Relaxed structures: H2InCrO4

One point defect at a time was put into H2InCrO4: In vacancy; Cr-on-In antisite; H interstitial. The perfect cell has 32 atoms. Its lattice was held, and the atoms relaxed.

A neutral In vacancy in H2InCrO4 (Pm), 32-atom cell, spin-polarized, relaxed in PBE (VASP):
31
Lattice="-4.4788 0 -5.132 4.5187 0 -5.1675 -4.4988 -6.3285 0.0177" pbc="T T T"
O -0.147 -0.087 -8.711
H -5.34 -6.304 -7.966
H -0.848 -3.198 -7.901
In -3.269 -1.718 -7.783
O -2.113 -0.047 -6.944
O -1.926 -3.089 -6.818
O 2.573 -0.082 -6.838
O -4.584 -4.747 -5.919
O 0.023 -4.747 -5.835
O -4.485 -1.615 -5.833
O 0.014 -1.551 -5.85
H -3.641 -4.747 -5.614
H -3.613 -1.595 -5.271
H 0.889 -1.571 -5.287
Cr -5.707 -6.25 -5.215
H 0.786 -4.748 -5.17
Cr -5.708 -3.245 -5.216
Cr -1.205 -3.159 -5.219
Cr 3.291 -0.003 -5.238
O -6.633 -4.748 -4.66
O -2.252 -1.569 -4.563
O 2.245 -1.598 -4.582
O -2.133 -4.749 -4.549
O -0.167 -3.08 -3.559
O -4.609 -6.31 -3.44
O -4.61 -3.187 -3.44
H -0.862 -3.193 -2.832
H -5.366 -6.3 -2.735
In -3.255 -4.749 -2.625
In -3.29 -1.451 -2.634
O -2.135 -3.121 -1.794

A neutral Cr-on-In antisite in H2InCrO4 (Pm), 32-atom cell, spin-polarized, relaxed in PBE (VASP):
32
Lattice="-4.4788 0 -5.132 4.5187 0 -5.1675 -4.4988 -6.3285 0.0177" pbc="T T T"
O -4.534 -6.223 -8.553
H -5.325 -6.249 -7.885
H -0.902 -3.215 -7.914
Cr -3.237 -4.746 -7.797
In -3.232 -1.628 -7.793
O -2.124 -6.19 -7.008
O -2.124 -3.303 -7.008
O -2.069 -0.017 -6.967
O -4.461 -4.746 -5.947
O 0.033 -4.746 -5.869
O -4.495 -1.574 -5.869
O 0.004 -1.59 -5.887
H -3.61 -4.746 -5.374
H 0.876 -4.746 -5.264
H -3.627 -1.577 -5.309
H 0.872 -1.588 -5.326
Cr -1.184 -6.291 -5.228
Cr -5.684 -3.159 -5.191
Cr -1.184 -3.201 -5.228
Cr -1.185 -0.005 -5.209
O -2.237 -4.746 -4.564
O -2.237 -1.601 -4.58
O 2.262 -1.563 -4.597
O -6.765 -4.746 -4.437
O -0.055 -3.27 -3.421
O -4.62 -3.153 -3.413
O -0.121 -0.011 -3.43
H -0.846 -3.244 -2.753
H -5.421 -6.277 -2.747
In -3.255 -4.746 -2.637
In -3.252 -1.537 -2.644
O -2.089 -3.147 -1.817

A neutral H interstitial in H2InCrO4 (Pm), 32-atom cell, spin-polarized, relaxed in PBE (VASP):
33
Lattice="-4.4788 0 -5.132 4.5187 0 -5.1675 -4.4988 -6.3285 0.0177" pbc="T T T"
O -0.139 -0.043 -8.582
H -0.936 -3.173 -7.861
H -0.955 -0.072 -7.898
In -3.258 -1.621 -7.819
In -3.427 -4.783 -7.641
O -2.099 -3.221 -6.983
O -2.064 -0.052 -6.985
O 2.399 -0.017 -7.001
O 0.009 -4.783 -5.881
O 0.045 -1.711 -5.912
O -4.454 -1.527 -5.894
O -4.521 -4.783 -5.771
H 0.786 -4.783 -5.275
H 0.919 -1.677 -5.346
H -3.579 -1.561 -5.328
H -3.624 -4.783 -5.225
Cr -1.204 -3.214 -5.224
Cr -5.648 -3.084 -5.221
Cr -1.149 -0.154 -5.239
Cr 3.295 -0.024 -5.242
O -2.279 -4.783 -4.573
O -2.267 -1.669 -4.591
O 2.232 -1.569 -4.609
O -6.689 -4.783 -4.372
H -5.911 -4.783 -3.766
O -4.658 -3.203 -3.394
O -0.159 -3.195 -3.432
O -0.159 -0.035 -3.412
H -0.975 -3.166 -2.749
In -3.278 -1.617 -2.669
H -0.956 -0.065 -2.711
In -3.25 -4.783 -2.632
O -2.084 -3.186 -1.835
